Relaxed structures: InGa4N5

Hydrostatic pressure was applied to InGa4N5. The atoms and the lattice relaxed at each pressure.

InGa4N5 (Cm), relaxed in r2SCAN (VASP):
{"group": "Cm", "cell": {"a": 10.795, "b": 3.247, "c": 7.985, "beta": 119.43}, "sites": [["Ga", "2a", 0.2037, 0, 0.8122], ["Ga", "2a", 0.2954, 0.5, 0.1954], ["Ga", "2a", 0.4063, 0, 0.6049], ["Ga", "2a", 0.4945, 0.5, 0.9889], ["In", "2a", 0.1013, 0.5, 0.4012], ["N", "2a", 0.1061, 0.5, 0.673], ["N", "2a", 0.1955, 0, 0.0531], ["N", "2a", 0.317, 0.5, 0.4543], ["N", "2a", 0.3965, 0, 0.8438], ["N", "2a", 0.4837, 0.5, 0.2231]]}

InGa4N5 (Cm), at 1.5 GPa, relaxed in r2SCAN (VASP):
{"group": "Cm", "cell": {"a": 10.766, "b": 3.238, "c": 7.964, "beta": 119.42}, "sites": [["Ga", "2a", 0.0056, 0, 0.0112], ["Ga", "2a", 0.0937, 0.5, 0.3951], ["Ga", "2a", 0.2047, 0, 0.8047], ["Ga", "2a", 0.2963, 0.5, 0.1877], ["In", "2a", 0.3986, 0, 0.5987], ["N", "2a", 0.0164, 0, 0.7769], ["N", "2a", 0.1035, 0.5, 0.1563], ["N", "2a", 0.1829, 0, 0.5457], ["N", "2a", 0.3046, 0.5, 0.9468], ["N", "2a", 0.3938, 0, 0.3269]]}

InGa4N5 (Cm), at 1.5 GPa, relaxed in PBEsol (VASP):
{"group": "Cm", "cell": {"a": 10.74, "b": 3.23, "c": 7.944, "beta": 119.43}, "sites": [["Ga", "2a", 0.0053, 0, 0.0112], ["Ga", "2a", 0.0939, 0.5, 0.3953], ["Ga", "2a", 0.2048, 0, 0.8046], ["Ga", "2a", 0.2962, 0.5, 0.1878], ["In", "2a", 0.3986, 0, 0.5986], ["N", "2a", 0.0165, 0, 0.7771], ["N", "2a", 0.1034, 0.5, 0.1562], ["N", "2a", 0.1829, 0, 0.5457], ["N", "2a", 0.3045, 0.5, 0.9468], ["N", "2a", 0.3939, 0, 0.3267]]}

InGa4N5 (Cm), at 3 GPa, relaxed in r2SCAN (VASP):
{"group": "Cm", "cell": {"a": 10.738, "b": 3.229, "c": 7.944, "beta": 119.42}, "sites": [["Ga", "2a", 0.2038, 0, 0.8124], ["Ga", "2a", 0.2953, 0.5, 0.1953], ["Ga", "2a", 0.4063, 0, 0.6049], ["Ga", "2a", 0.4944, 0.5, 0.9887], ["In", "2a", 0.1015, 0.5, 0.4014], ["N", "2a", 0.1062, 0.5, 0.6733], ["N", "2a", 0.1954, 0, 0.0532], ["N", "2a", 0.3172, 0.5, 0.4543], ["N", "2a", 0.3965, 0, 0.8436], ["N", "2a", 0.4835, 0.5, 0.2229]]}

InGa4N5 (Cm), at 3 GPa, relaxed in PBEsol (VASP):
{"group": "Cm", "cell": {"a": 10.711, "b": 3.221, "c": 7.923, "beta": 119.43}, "sites": [["Ga", "2a", 0.0053, 0, 0.0114], ["Ga", "2a", 0.0939, 0.5, 0.3953], ["Ga", "2a", 0.2048, 0, 0.8047], ["Ga", "2a", 0.2961, 0.5, 0.1876], ["In", "2a", 0.3985, 0, 0.5984], ["N", "2a", 0.0166, 0, 0.7772], ["N", "2a", 0.1035, 0.5, 0.1563], ["N", "2a", 0.1828, 0, 0.5457], ["N", "2a", 0.3045, 0.5, 0.9468], ["N", "2a", 0.3938, 0, 0.3266]]}

InGa4N5 (Cm), at 6 GPa, relaxed in r2SCAN (VASP):
{"group": "Cm", "cell": {"a": 10.686, "b": 3.213, "c": 7.905, "beta": 119.43}, "sites": [["Ga", "2a", 0.0056, 0, 0.0116], ["Ga", "2a", 0.0937, 0.5, 0.3952], ["Ga", "2a", 0.2049, 0, 0.8047], ["Ga", "2a", 0.296, 0.5, 0.1872], ["In", "2a", 0.3984, 0, 0.5984], ["N", "2a", 0.0166, 0, 0.7773], ["N", "2a", 0.1036, 0.5, 0.1566], ["N", "2a", 0.1827, 0, 0.5457], ["N", "2a", 0.3047, 0.5, 0.9467], ["N", "2a", 0.3936, 0, 0.3265]]}

InGa4N5 (Cm), at 6 GPa, relaxed in PBEsol (VASP):
{"group": "Cm", "cell": {"a": 10.657, "b": 3.204, "c": 7.883, "beta": 119.44}, "sites": [["Ga", "2a", 0.204, 0, 0.8126], ["Ga", "2a", 0.295, 0.5, 0.1953], ["Ga", "2a", 0.4061, 0, 0.6046], ["Ga", "2a", 0.4946, 0.5, 0.9884], ["In", "2a", 0.1016, 0.5, 0.4018], ["N", "2a", 0.1063, 0.5, 0.6736], ["N", "2a", 0.1954, 0, 0.0533], ["N", "2a", 0.3173, 0.5, 0.4543], ["N", "2a", 0.3965, 0, 0.8435], ["N", "2a", 0.4833, 0.5, 0.2225]]}
